Sr3CaPd4In2 (P1)

This crystal was modelled from Sr2Pd2In (C2/c) by replacing 25% of the Sr by Ca in an ordered pattern.

Method
r2SCAN: meta-GGA DFT (VASP), gave the structure
PBEsol: plane-wave DFT (VASP), relaxed for itself
SevenNet-0: machine-learned potential, relaxed for itself

Computing times, on virtual CPUs of a shared server
Method | k-points | One run
r2SCAN (VASP) | 7×7×4 | not given
r2SCAN (GPAW) | 7×7×4 | 16 min on 8 CPUs
PBEsol (VASP) | 7×7×4 | not given
SevenNet-0 | n/a | under 1 s on 1 CPU
One run is the wall time to compute the 10-atom cell from scratch, at fixed geometry with those k-points, plus any analysis of its bands, orbitals and charges, which differs between methods.

The density of states is a broadened average over interpolated bands, and can be 20% or more from the value at the Fermi level itself.

Structure
The crystal is triclinic (P1). Its primitive cell in fractional coordinates:
a, b, c = 5.977, 6.014, 8.322 Å; α, β, γ = 101.92°, 101.93°, 59.89°
Ca 0.5052 0.7936 0.6495
Sr 0.2098 0.4927 0.8489
Sr 0.4935 0.2117 0.3561
Sr 0.79 0.5062 0.1473
Pd 0.7299 0.9982 0.9943
Pd 0.9956 0.2733 0.5051
Pd 0.2721 0.993 0.9993
Pd 0.0028 0.7306 0.4989
In 0.8623 0.1359 0.7485
In 0.1387 0.8649 0.2521

Properties
Formation energy (eV/atom): r2SCAN gives −0.722, PBEsol gives −0.653, SevenNet-0 gives −0.678
Volume per atom (Å³): r2SCAN gives 25.13, PBEsol gives 24.29, SevenNet-0 gives 25.70
Bulk modulus (GPa): SevenNet-0 gives 48
Density of states within 0.4 eV of E_F (states/eV per atom): r2SCAN gives 0.43, PBEsol gives 0.46

It has no band gap in r2SCAN.

Stability
At 0 K, SevenNet-0 finds no imaginary vibration in a supercell of 80 atoms. Its r2SCAN energy of mixing from Sr2Pd2In and Ca2Pd2In in the C2/c structure is +6 meV/atom.